Na2N3Br (P4/mbm)

This crystal was modelled from Cs2N3Br (P4/mbm) by replacing Cs by Na.

HSE06: hybrid DFT (VASP), gave the structure
r2SCAN: meta-GGA DFT (VASP), relaxed for itself
PET-OMat-S: machine-learned potential, relaxed for itself
revTPSS: meta-GGA DFT (VASP), relaxed for itself

Computing times, on virtual CPUs of a shared Intel Xeon server
Method | k-points | One run
HSE06 (VASP) | 4×4×3 | 4.3 min on 16 CPUs
r2SCAN (VASP) | 4×4×3 | 2 min on 1 CPU
revTPSS (VASP) | 4×4×3 | 2.9 min on 1 CPU
mBEEF (VASP) | 4×4×3 | 2.2 min on 1 CPU
HSE06+BSE (VASP) | 4×4×3 | 10 min on 16 CPUs
PET-OMat-S | n/a | under 1 s on 1 CPU
One run is the wall time to compute the 12-atom cell from scratch, at fixed geometry with those k-points, plus any analysis of its bands, orbitals and charges, which differs between methods. Semilocal runs correct the energies, forces and stresses of HSE06 (VASP) for a coarse k-mesh, and a single run's time leaves them out. The time of a method with +BSE in its name includes its semilocal bands and screening, but not the run whose gap it borrows.

A machine-learned potential finds that this structure, once disturbed, distorts and gains at least 30 meV per atom. The formation energy's elemental references include the Br2 molecule.

The crystal is tetragonal (P4/mbm). Its primitive cell in POSCAR format:
Na2N3Br
1.0
5.5447 0 0
0 5.5447 0
0 0 6.8097
N Br Na
6 2 4
Direct
0 0.5 0.5
0.5 0 0.5
0.1491 0.6491 0.5
0.8509 0.3509 0.5
0.3509 0.1491 0.5
0.6491 0.8509 0.5
0 0.5 0
0.5 0 0
0 0 0.2621
0 0 0.7379
0.5 0.5 0.7379
0.5 0.5 0.2621

Na has 4 Br at 3.30 and 4 N at 2.66 Å.

Property | HSE06 | r2SCAN | PET-OMat-S | revTPSS
Band gap (eV) | 4.24 | 3.71 | n/a | 3.17
Formation energy (eV/atom) | −0.540 | −0.684 | −0.607 | −0.517
Volume per atom (Å³) | 17.45 | 16.90 | 17.91 | 17.36
Harmonic-mean electron mass (m_e) | n/a | 0.586 | n/a | 0.555
Highest TO phonon at Γ (cm⁻¹) | n/a | n/a | 2192 | n/a

In HSE06 the gap is direct. Hartree-Fock in the program VASP has no result, as it failed a test of convergence. Excitons were added by the Bethe-Salpeter equation (HSE06+BSE, in VASP), on PBEsol bands moved rigidly to the gap of HSE06. In tests, such excitons' binding energies lay up to 35% above those of published calculations. The ions are held still. In a polar crystal their screening weakens the real binding, at times severalfold if it is well under 1 eV. The equation's k-mesh and limited bands can put its refractive index 5% off, or 10% near the absorption edge. HSE06's gap is often 1 to 3 eV too narrow in a wide-gap crystal, and about 1 eV in a thin film, which puts the excitons too low by as much, and an index up to 15% too high. In HSE06+BSE, the lowest direct exciton's binding energy is 1.49 eV and the mean refractive index at 589 nm is 1.90. The binding energy counts from the smallest direct gap, and that exciton is dark or weak.

At 0 K, PBEsol in the program VASP finds almost no stiffness against one strain.